Relaxed structures: Y2ScGa6

In Y2ScGa6, every Ga atom was replaced by Al or Si. Each began in the structure of Y2ScGa6, and the atoms and the lattice relaxed within its symmetry.

Y2ScGa6 (P6/mmm), relaxed in PBEsol (our DFT code):
{"group": "P6/mmm", "cell": {"a": 7.201, "c": 3.89}, "sites": [["Ga", "6k", 0, 0.331, 0.5], ["Sc", "1a", 0, 0, 0], ["Y", "2c", "1/3", "2/3", 0]]}

Y2ScGa6 (P6/mmm), relaxed in LAK (VASP):
{"group": "P6/mmm", "cell": {"a": 7.287, "c": 4.071}, "sites": [["Ga", "6k", 0, 0.3313, 0.5], ["Sc", "1a", 0, 0, 0], ["Y", "2c", "1/3", "2/3", 0]]}

Y2ScGa6 (P6/mmm), relaxed in TM (VASP) (doubtful: it relaxed to a cell whose proportions differ from the given one's by over 8%):
{"group": "P6/mmm", "cell": {"a": 7.337, "c": 3.693}, "sites": [["Ga", "6k", 0, 0.3306, 0.5], ["Sc", "1a", 0, 0, 0], ["Y", "2c", "1/3", "2/3", 0]]}

Y2ScGa6 (P6/mmm), relaxed in HSE06 (our DFT code):
{"group": "P6/mmm", "cell": {"a": 7.221, "c": 4.037}, "sites": [["Ga", "6k", 0, 0.3312, 0.5], ["Sc", "1a", 0, 0, 0], ["Y", "2c", "1/3", "2/3", 0]]}

Y2ScGa6 (P6/mmm), relaxed in optB88-vdW (CP2K):
{"group": "P6/mmm", "cell": {"a": 7.285, "c": 3.996}, "sites": [["Ga", "6k", 0, 0.3323, 0.5], ["Sc", "1a", 0, 0, 0], ["Y", "2c", "1/3", "2/3", 0]]}

Y2ScAl6 (P6/mmm), relaxed in PBEsol (our DFT code):
{"group": "P6/mmm", "cell": {"a": 7.799, "c": 3.356}, "sites": [["Al", "6k", 0, 0.3301, 0.5], ["Sc", "1a", 0, 0, 0], ["Y", "2c", "1/3", "2/3", 0]]}

Y2ScAl6 (P6/mmm), relaxed in LAK (VASP):
{"group": "P6/mmm", "cell": {"a": 7.838, "c": 3.438}, "sites": [["Al", "6k", 0, 0.3298, 0.5], ["Sc", "1a", 0, 0, 0], ["Y", "2c", "1/3", "2/3", 0]]}

Y2ScAl6 (P6/mmm), relaxed in TM (VASP):
{"group": "P6/mmm", "cell": {"a": 7.792, "c": 3.364}, "sites": [["Al", "6k", 0, 0.3301, 0.5], ["Sc", "1a", 0, 0, 0], ["Y", "2c", "1/3", "2/3", 0]]}

Y2ScAl6 (P6/mmm), relaxed in HSE06 (our DFT code):
{"group": "P6/mmm", "cell": {"a": 7.82, "c": 3.403}, "sites": [["Al", "6k", 0, 0.3301, 0.5], ["Sc", "1a", 0, 0, 0], ["Y", "2c", "1/3", "2/3", 0]]}

Y2ScAl6 (P6/mmm), relaxed in optB88-vdW (CP2K):
{"group": "P6/mmm", "cell": {"a": 7.831, "c": 3.432}, "sites": [["Al", "6k", 0, 0.3297, 0.5], ["Sc", "1a", 0, 0, 0], ["Y", "2c", "1/3", "2/3", 0]]}

Y2ScSi6 (P6/mmm), relaxed in PBEsol (our DFT code):
{"group": "P6/mmm", "cell": {"a": 7.019, "c": 3.789}, "sites": [["Sc", "1a", 0, 0, 0], ["Si", "6k", 0, 0.3305, 0.5], ["Y", "2c", "1/3", "2/3", 0]]}

Y2ScSi6 (P6/mmm), relaxed in LAK (VASP):
{"group": "P6/mmm", "cell": {"a": 6.974, "c": 3.945}, "sites": [["Sc", "1a", 0, 0, 0], ["Si", "6k", 0, 0.3307, 0.5], ["Y", "2c", "1/3", "2/3", 0]]}

Y2ScSi6 (P6/mmm), relaxed in TM (VASP):
{"group": "P6/mmm", "cell": {"a": 6.992, "c": 3.806}, "sites": [["Sc", "1a", 0, 0, 0], ["Si", "6k", 0, 0.3306, 0.5], ["Y", "2c", "1/3", "2/3", 0]]}

Y2ScSi6 (P6/mmm), relaxed in HSE06 (our DFT code):
{"group": "P6/mmm", "cell": {"a": 7.017, "c": 3.864}, "sites": [["Sc", "1a", 0, 0, 0], ["Si", "6k", 0, 0.3305, 0.5], ["Y", "2c", "1/3", "2/3", 0]]}

Y2ScSi6 (P6/mmm), relaxed in optB88-vdW (CP2K):
{"group": "P6/mmm", "cell": {"a": 7.064, "c": 3.862}, "sites": [["Sc", "1a", 0, 0, 0], ["Si", "6k", 0, 0.33, 0.5], ["Y", "2c", "1/3", "2/3", 0]]}

Y2ScAl6 (P6/mmm), held on the lattice of Y2ScGa6, relaxed in r2SCAN (our DFT code):
{"group": "P6/mmm", "cell": {"a": 7.184, "c": 4.047}, "sites": [["Al", "6k", 0, 0.3317, 0.5], ["Sc", "1a", 0, 0, 0], ["Y", "2c", "1/3", "2/3", 0]]}

Y2ScAl6 (P6/mmm), held on the lattice of Y2ScGa6, relaxed in PBEsol (our DFT code):
{"group": "P6/mmm", "cell": {"a": 7.201, "c": 3.89}, "sites": [["Al", "6k", 0, 0.3316, 0.5], ["Sc", "1a", 0, 0, 0], ["Y", "2c", "1/3", "2/3", 0]]}

Y2ScAl6 (P6/mmm), held on the lattice of Y2ScGa6, relaxed in LAK (VASP):
{"group": "P6/mmm", "cell": {"a": 7.287, "c": 4.069}, "sites": [["Al", "6k", 0, 0.3315, 0.5], ["Sc", "1a", 0, 0, 0], ["Y", "2c", "1/3", "2/3", 0]]}

Y2ScAl6 (P6/mmm), held on the lattice of Y2ScGa6, relaxed in TM (VASP) (doubtful: it relaxed to a cell whose proportions differ from the given one's by over 8%):
{"group": "P6/mmm", "cell": {"a": 7.335, "c": 3.7}, "sites": [["Al", "6k", 0, 0.3312, 0.5], ["Sc", "1a", 0, 0, 0], ["Y", "2c", "1/3", "2/3", 0]]}

Y2ScAl6 (P6/mmm), held on the lattice of Y2ScGa6, relaxed in HSE06 (our DFT code):
{"group": "P6/mmm", "cell": {"a": 7.221, "c": 4.038}, "sites": [["Al", "6k", 0, 0.3316, 0.5], ["Sc", "1a", 0, 0, 0], ["Y", "2c", "1/3", "2/3", 0]]}

Y2ScAl6 (P6/mmm), held on the lattice of Y2ScGa6, relaxed in optB88-vdW (CP2K):
{"group": "P6/mmm", "cell": {"a": 7.285, "c": 3.996}, "sites": [["Al", "6k", 0, 0.3315, 0.5], ["Sc", "1a", 0, 0, 0], ["Y", "2c", "1/3", "2/3", 0]]}
